Crystal record: CaZnCl4 (I41/a)

This crystal was modelled from SrZnCl4 (I41/a) by replacing Sr by Ca.

Method
The geometry is from HSE06 (420 eV cutoff) under symmetry constraints. Values from r2SCAN and the machine-learned potential PET-MAD-S 1.6 follow a separate relaxation.

Computing times, on virtual CPUs of a shared Intel Xeon server
Method | k-points | One run
HSE06 | 5×5×5 | 93 s on 6 CPUs
r2SCAN | 5×5×5 | 1.8 min on 1 CPU
r2SCAN+D3(BJ)-ATM | 5×5×5 | 44 s on 1 CPU
DSH | 3×3×3 | 2.3 min on 1 CPU
PET-MAD-S 1.6 | n/a | under 1 s on 1 CPU
One run is the wall time to compute the 12-atom cell from scratch, at fixed geometry with those k-points, plus any analysis of its bands, orbitals and charges, which differs between methods. One run of DSH leaves out the run for its permittivity.

Properties
Property | Method and value
Band gap (eV) | HSE06 gives 5.85, r2SCAN gives 5.16
Formation energy (eV/atom) | HSE06 gives −1.911, r2SCAN gives −2.046, PET-MAD-S 1.6 gives −2.061
Volume per atom (Å³) | HSE06 gives 23.83, r2SCAN gives 23.39, PET-MAD-S 1.6 gives 23.36
Bulk modulus (GPa) | PET-MAD-S 1.6 gives 43
Harmonic-mean electron mass (m_e) | r2SCAN gives 0.436
Shear modulus (GPa) | PET-MAD-S 1.6 gives 16

In HSE06 the gap is direct. The hybrid DSH in a DFT program disagrees on the band gap, giving 7.57 eV.

Stability
At 0 K, HSE06 finds no imaginary vibration at the zone centre.

Structure
The crystal is tetragonal (I41/a). Its primitive cell in POSCAR format:
CaZnCl4
1.0
0 -6.3777 0
-6.3777 0 0
3.1888 -3.1888 -7.0301
Cl Zn Ca
8 2 2
Direct
0.1528 0.4143 0.1608
0.5972 0.3357 0.3392
0.0035 0.5972 0.6608
0.7465 0.1528 0.8392
0.6864 0.7465 0.1608
0.0636 0.0035 0.3392
0.3357 0.0636 0.6608
0.4143 0.6864 0.8392
0.25 0.25 0.5
0.5 0.5 0
0.75 0.75 0.5
0 0 0

Ca has 8 Cl at 2.83 to 3.00 Å; Zn has 4 Cl at 2.30 Å.